Relaxed structures: Ru

Hydrostatic pressure was applied to Ru. The atoms and the lattice relaxed at each pressure.

Ru (P63/mmc), at 2 GPa, relaxed in WC (Quantum ESPRESSO):
{"group": "P6_3/mmc", "cell": {"a": 2.695, "c": 4.25}, "sites": [["Ru", "2c", "1/3", "2/3", 0.25]]}

Ru (P63/mmc), at 4 GPa, relaxed in WC (Quantum ESPRESSO):
{"group": "P6_3/mmc", "cell": {"a": 2.69, "c": 4.243}, "sites": [["Ru", "2c", "1/3", "2/3", 0.25]]}

Ru (P63/mmc), at 6 GPa, relaxed in WC (Quantum ESPRESSO):
{"group": "P6_3/mmc", "cell": {"a": 2.685, "c": 4.236}, "sites": [["Ru", "2c", "1/3", "2/3", 0.25]]}
